Relaxed structures: NbP

Films of NbP with (110) faces were cut to different thicknesses. Each has the bulk's composition, and bare surfaces. The in-plane lattice was held at the bulk's, and all atoms relaxed.

The (110) surface of NbP (I41md), 7.0 Å film, relaxed in r2SCAN (VASP):
12
Lattice="6.1951 0.0223 0 -1.8113 4.3552 0 0 0 18.8677" pbc="T T F"
P 4.003 0.356 6.417
Nb 2.247 2.21 6.686
P -0.081 2.524 7.529
Nb 4.334 4.363 7.729
Nb 1.299 4.363 8.85
P 3.067 2.584 8.889
P 0.875 0.396 9.979
Nb -0.893 2.175 10.018
Nb 2.142 2.175 11.139
P 3.922 0.358 11.339
Nb 0.055 0.021 12.182
P 0 2.522 12.45
